Ba2PdCu (Amm2)

Ba2PdCu was built from Ba2PtCu (Amm2) by replacing Pt by Pd.

Method
We optimised the atoms and lattice with plane-wave PBEsol in our DFT code, keeping the symmetry. For comparison we relaxed it with the machine-learned potential MACE-MPA-0.

Computing times, on virtual CPUs of a shared AMD EPYC server
Method | k-points | One run
PBEsol (our DFT code) | 8×9×9 | 74 s on 1 CPU
TM (VASP) | 8×9×9 | not given
r2SCAN (our DFT code) | 8×9×9 | 75 s on 1 CPU
HSE06 (our DFT code) | 8×9×9 | 69 s on 8 CPUs
MACE-MPA-0 | n/a | under 1 s on 1 CPU
One run is the wall time to compute the 4-atom cell from scratch, at fixed geometry with those k-points, plus any analysis of its bands, orbitals and charges, which differs between methods.

The plasma energy is the unscreened one, from the bands' slopes on the Fermi surface, which was sampled on a fine grid of its own, and not on the k-mesh. It is not the plasmon's energy, which is shifted by transitions between bands. Among metals that have been measured, Drude fits to optical data mostly come within 10% of such values for simple and noble metals. They are up to about 40% lower for transition metals and their compounds, and lower still for strongly correlated ones. The mean over directions is a root mean square. The resistivity is only the part that phonons cause in a perfect, ordered crystal, by the Boltzmann equation with harmonic phonons and no thermal expansion. In tests, half of 74 compounds measured 1.1 to 2 times r2SCAN's value, or 1.2 to 2.1 times PBEsol's, in part from their defects. A quarter measured more, carbides often several times as much, and a few about a third less than was computed. The mean over directions is the inverse of the mean conductivity, and is near a polycrystal's value.

Structure
The crystal is orthorhombic (Amm2). Its primitive cell in extended XYZ format, in Å:
4
Lattice="4.5509 0 0 0 2.2178 5.8677 0 -2.2178 5.8677" pbc="T T T"
Cu 2.275 0 4.887
Ba 0 0 11.718
Ba 2.275 0 8.461
Pd 0 0 3.549

Properties
Method | Formation energy (eV/atom) | Volume per atom (Å³) | Resistivity from phonons at 300 K (mean over directions), in μΩ cm | Drude plasma energy (mean over directions), in eV
PBEsol | −0.262 | 29.61 | 31.2 | 3.61
MACE-MPA-0 | −0.303 | 32.75 | n/a | n/a

It has no band gap in PBEsol. It has none in HSE06 either.

Stability
At 0 K, PBEsol finds no imaginary vibration in a supercell of 108 atoms.